Relaxed structures: SnGe

Films of SnGe with (110) faces were cut to different thicknesses. Hydrogen caps every broken bond. The in-plane lattice was held at the bulk's, and all atoms relaxed.

The (110) surface of SnGe (F-43m), 8.7 Å film, hydrogen-capped, relaxed in PBEsol (GPAW):
12
Lattice="6.1093 0 0 0 4.3199 0 0 0 22.3561" pbc="T T F"
H 4.035 2.16 6.562
H 0.654 0 6.719
Ge 1.555 0 8.002
Sn 3.039 2.16 7.979
Sn 6.101 0 10.11
Ge 4.58 2.16 10.105
Sn 3.046 2.16 12.246
Ge 1.525 0 12.251
Sn 6.094 0 14.377
Ge 4.61 2.16 14.354
H 3.709 2.16 15.637
H 0.98 0 15.794
